Crystal record: In2GeCl3I3 (R3m)

This crystal was derived from Tl2SnCl3I3 (R3m; itself made from Tl2TeCl6 by substitution) by replacing Sn by Ge, then replacing Tl by In.

How was it computed?
We optimised the atoms and lattice with plane-wave PBE in VASP, keeping the symmetry. For comparison we relaxed it with the machine-learned potential PET-OMat-S and LDA (GPAW).

Computing times, on virtual CPUs of a shared server
Method | k-points | One run
PBE (VASP) | 4×4×4 | not given
LDA (GPAW) | 4×4×4 | 67 s on 2 CPUs
PET-OMat-S | n/a | under 1 s on 1 CPU
One run is the wall time to compute the 9-atom cell from scratch, at fixed geometry with those k-points, plus any analysis of its bands, orbitals and charges, which differs between methods.

A machine-learned potential finds that this structure, once disturbed, distorts and gains at least 7 meV per atom. Spin-orbit coupling is left out of the properties listed below, though the crystal holds I. The formation energy's elemental references include the I2 molecule.

Where are the atoms?
The crystal is trigonal, R3m (No. 160, hexagonal axes), with a = 7.866 Å, c = 18.427 Å. Its sites are Cl 9b (0.5263, 0.0526, 0.2460); Ge 3a (0, 0, 0.9852); I 9b (0.1655, 0.3310, 0.0746); In 3a (0, 0, 0.2757), 3a (0, 0, 0.7775). Ge has 3 Cl at 2.33 and 3 I at 2.79 Å.

What is known of its stability?
At 0 K, PET-OMat-S finds a vibration that is very soft or unstable.

What does the calculation predict?
Property | Method and value
Band gap (eV) | PBE gives 0.15, LDA gives 0.00
Formation energy (eV/atom) | PBE gives −0.608, PET-OMat-S gives −0.689, LDA gives −0.772
Volume per atom (Å³) | PBE gives 36.57, PET-OMat-S gives 37.46, LDA gives 29.43

The PBE gap is so narrow that the bands may be crossed or inverted. The hybrid HSE06@PBE in the program GPAW has no result, as it needs a gap in the underlying bands, and they have none.